Relaxed structures: Ti

Films of Ti with (110) faces were cut to different thicknesses. Each has the bulk's composition, and bare surfaces. The in-plane lattice was held at the bulk's, and all atoms relaxed.

The (110) surface of Ti (Fm-3m), 5.7 Å film, relaxed in PBEsol:
4
Lattice="2.8679 0 0 0 4.0559 0 0 0 17.2991" pbc="T T F"
Ti 1.434 2.028 6.626
Ti 0 0 7.98
Ti 1.434 2.028 9.319
Ti 0 0 10.673

The (110) surface of Ti (Fm-3m), 5.7 Å film, relaxed in r2SCAN:
4
Lattice="2.9064 0 0 0 4.1102 0 0 0 17.2991" pbc="T T F"
Ti 1.453 2.055 6.591
Ti 0 0 7.989
Ti 1.453 2.055 9.31
Ti 0 0 10.708

The (110) surface of Ti (Fm-3m), 8.6 Å film, relaxed in PBEsol:
6
Lattice="2.8679 0 0 0 4.0559 0 0 0 20.1652" pbc="T T F"
Ti 1.434 2.028 6.628
Ti 0 0 7.935
Ti 1.434 2.028 9.349
Ti 0 0 10.816
Ti 1.434 2.028 12.23
Ti 0 0 13.537

The (110) surface of Ti (Fm-3m), 8.6 Å film, relaxed in r2SCAN:
6
Lattice="2.9064 0 0 0 4.1102 0 0 0 20.1652" pbc="T T F"
Ti 1.453 2.055 6.572
Ti 0 0 7.901
Ti 1.453 2.055 9.319
Ti 0 0 10.846
Ti 1.453 2.055 12.264
Ti 0 0 13.593

The (110) surface of Ti (Fm-3m), 11.5 Å film, relaxed in PBEsol:
8
Lattice="2.8679 0 0 0 4.0559 0 0 0 23.0313" pbc="T T F"
Ti 1.434 2.028 6.626
Ti 0 0 7.934
Ti 1.434 2.028 9.362
Ti 0 0 10.812
Ti 1.434 2.028 12.22
Ti 0 0 13.67
Ti 1.434 2.028 15.097
Ti 0 0 16.406

The (110) surface of Ti (Fm-3m), 11.5 Å film, relaxed in r2SCAN:
8
Lattice="2.9064 0 0 0 4.1102 0 0 0 23.0313" pbc="T T F"
Ti 1.453 2.055 6.559
Ti 0 0 7.898
Ti 1.453 2.055 9.316
Ti 0 0 10.798
Ti 1.453 2.055 12.233
Ti 0 0 13.715
Ti 1.453 2.055 15.134
Ti 0 0 16.473

The (110) surface of Ti (Fm-3m), 14.3 Å film, relaxed in PBEsol:
10
Lattice="2.8679 0 0 0 4.0559 0 0 0 25.8974" pbc="T T F"
Ti 1.434 2.028 6.625
Ti 0 0 7.931
Ti 1.434 2.028 9.356
Ti 0 0 10.812
Ti 1.434 2.028 12.241
Ti 0 0 13.657
Ti 1.434 2.028 15.085
Ti 0 0 16.542
Ti 1.434 2.028 17.966
Ti 0 0 19.272

The (110) surface of Ti (Fm-3m), 14.3 Å film, relaxed in r2SCAN:
10
Lattice="2.9064 0 0 0 4.1102 0 0 0 25.8974" pbc="T T F"
Ti 1.453 2.055 6.545
Ti 0 0 7.878
Ti 1.453 2.055 9.294
Ti 0 0 10.788
Ti 1.453 2.055 12.236
Ti 0 0 13.661
Ti 1.453 2.055 15.109
Ti 0 0 16.603
Ti 1.453 2.055 18.02
Ti 0 0 19.353
